Relaxed structures: Ta2MoCo

Films of Ta2MoCo with (110) faces were cut to different thicknesses. Each has the bulk's composition, and bare surfaces. The in-plane lattice was held at the bulk's, and all atoms relaxed.

Ta2MoCo (P4/mmm), relaxed in PBEsol (VASP):
{"group": "P4/mmm", "cell": {"a": 3.157, "c": 6.065}, "sites": [["Co", "1d", 0.5, 0.5, 0.5], ["Mo", "1c", 0.5, 0.5, 0], ["Ta", "2g", 0, 0, 0.2569]]}

The (110) surface of Ta2MoCo (P4/mmm), 4.5 Å film, relaxed in r2SCAN (VASP):
8
Lattice="6.1146 0 0 0 4.4918 0 0 0 15.2328" pbc="T T F"
Mo 0 0 6.578
Ta 1.538 2.246 6.566
Ta 4.576 2.246 6.566
Co 3.057 0 6.776
Co 3.057 2.246 8.457
Ta 1.538 0 8.667
Ta 4.576 0 8.667
Mo 0 2.246 8.654

The (110) surface of Ta2MoCo (P4/mmm), 4.5 Å film, relaxed in PBEsol (VASP):
8
Lattice="6.0651 0 0 0 4.4645 0 0 0 15.2328" pbc="T T F"
Mo 0 0 6.585
Ta 1.528 2.232 6.567
Ta 4.537 2.232 6.567
Co 3.033 0 6.773
Co 3.033 2.232 8.46
Mo 0 2.232 8.648
Ta 1.528 0 8.665
Ta 4.537 0 8.665

The (110) surface of Ta2MoCo (P4/mmm), 6.7 Å film, relaxed in r2SCAN (VASP):
12
Lattice="6.1146 0 0 0 4.4918 0 0 0 17.4657" pbc="T T F"
Mo 0 0 6.505
Ta 1.55 2.246 6.535
Ta 4.564 2.246 6.535
Co 3.057 0 6.746
Ta 1.565 0 8.733
Ta 4.55 0 8.733
Mo 0 2.246 8.733
Co 3.057 2.246 8.733
Co 3.057 0 10.72
Ta 1.55 2.246 10.931
Ta 4.564 2.246 10.931
Mo 0 0 10.961

The (110) surface of Ta2MoCo (P4/mmm), 6.7 Å film, relaxed in PBEsol (VASP):
12
Lattice="6.0651 0 0 0 4.4645 0 0 0 17.4657" pbc="T T F"
Mo 0 0 6.52
Ta 1.537 2.232 6.545
Ta 4.529 2.232 6.545
Co 3.033 0 6.749
Ta 1.552 0 8.733
Ta 4.513 0 8.733
Mo 0 2.232 8.733
Co 3.033 2.232 8.733
Co 3.033 0 10.717
Mo 0 0 10.945
Ta 1.537 2.232 10.92
Ta 4.529 2.232 10.92

The (110) surface of Ta2MoCo (P4/mmm), 8.9 Å film, relaxed in r2SCAN (VASP):
16
Lattice="6.1146 0 0 0 4.4918 0 0 0 19.6985" pbc="T T F"
Mo 0 0 6.501
Ta 1.536 2.246 6.547
Ta 4.579 2.246 6.547
Co 3.057 0 6.76
Ta 1.565 0 8.702
Ta 4.55 0 8.702
Mo 0 2.246 8.72
Co 3.057 2.246 8.759
Co 3.057 0 10.94
Mo 0 0 10.978
Ta 1.565 2.246 10.997
Ta 4.55 2.246 10.997
Co 3.057 2.246 12.939
Ta 1.536 0 13.151
Ta 4.579 0 13.151
Mo 0 2.246 13.197

The (110) surface of Ta2MoCo (P4/mmm), 8.9 Å film, relaxed in PBEsol (VASP):
16
Lattice="6.0651 0 0 0 4.4645 0 0 0 19.6985" pbc="T T F"
Mo 0 0 6.521
Ta 1.524 2.232 6.565
Ta 4.541 2.232 6.565
Co 3.033 0 6.762
Ta 1.555 0 8.711
Ta 4.51 0 8.711
Mo 0 2.232 8.727
Co 3.033 2.232 8.77
Co 3.033 0 10.928
Mo 0 0 10.971
Ta 1.555 2.232 10.987
Ta 4.51 2.232 10.987
Co 3.033 2.232 12.937
Ta 1.524 0 13.134
Ta 4.541 0 13.134
Mo 0 2.232 13.178
